Relaxed structures: InGa2AlO6

A uniaxial stress strained InGa2AlO6 along [1-100]. Positive strain is tensile. The atoms and the rest of the lattice relaxed, so that the only stress is the imposed one.

InGa2AlO6 (R3), -3% uniaxial strain along [1-100], relaxed in PBEsol (VASP):
10
Lattice="-1.4045 2.5511 -4.5658 2.8623 -0.02 -4.5934 -1.4029 -2.5885 -4.5871" pbc="T T T"
Ga 0.069 -0.042 -11.82
Al 0.023 -0.038 -8.956
O -1.357 -0.962 -8.065
O 1.498 -0.827 -8.072
O -0.039 1.689 -8.072
O 0.275 -1.745 -5.677
O -1.541 0.603 -5.673
O 1.321 1.092 -5.669
Ga 0.038 -0.036 -4.823
In -0.013 -0.021 -1.905

InGa2AlO6 (R3), -1.5% uniaxial strain along [1-100], relaxed in PBEsol (VASP):
10
Lattice="-1.4348 2.5456 -4.5554 2.8973 -0.0094 -4.5693 -1.4344 -2.5636 -4.5655" pbc="T T T"
Ga 0.035 -0.019 -11.775
Al 0.012 -0.018 -8.915
O -1.396 -0.939 -8.033
O 1.507 -0.805 -8.037
O -0.058 1.698 -8.038
O 0.274 -1.727 -5.653
O -1.578 0.611 -5.65
O 1.332 1.091 -5.648
Ga 0.02 -0.018 -4.808
In -0.006 -0.011 -1.892

InGa2AlO6 (R3), +1.5% uniaxial strain along [1-100], relaxed in PBEsol (VASP):
10
Lattice="-1.4981 2.5319 -4.54 2.9659 0.0081 -4.5255 -1.4979 -2.5152 -4.5307" pbc="T T T"
Ga -0.037 0.017 -11.701
Al -0.013 0.017 -8.848
O -1.478 -0.9 -7.984
O 1.519 -0.768 -7.98
O -0.096 1.706 -7.977
O 0.269 -1.69 -5.608
O -1.654 0.626 -5.612
O 1.354 1.089 -5.613
Ga -0.021 0.017 -4.787
In 0.006 0.011 -1.871

InGa2AlO6 (R3), +3% uniaxial strain along [1-100], relaxed in PBEsol (VASP):
10
Lattice="-1.5328 2.5244 -4.5365 2.9978 0.0155 -4.5056 -1.5315 -2.4911 -4.5184" pbc="T T T"
Ga -0.08 0.032 -11.674
Al -0.03 0.032 -8.823
O -1.522 -0.883 -7.966
O 1.521 -0.753 -7.958
O -0.117 1.707 -7.95
O 0.262 -1.671 -5.589
O -1.695 0.635 -5.599
O 1.363 1.088 -5.599
Ga -0.045 0.034 -4.782
In 0.011 0.022 -1.864

InGa2AlO6 (R3), +3% uniaxial strain along [1-100], other dimensions held, relaxed in PBEsol (VASP):
10
Lattice="-1.51 2.5392 -4.5466 3.0199 0 -4.5466 -1.51 -2.5392 -4.5466" pbc="T T T"
Ga -0.015 -0.009 -11.745
Al 0.009 0.002 -8.877
O -1.484 -0.926 -8.009
O 1.56 -0.791 -8.007
O -0.079 1.7 -7.995
O 0.281 -1.71 -5.625
O -1.669 0.625 -5.621
O 1.394 1.087 -5.629
Ga -0.011 0.012 -4.812
In 0.013 0.012 -1.879
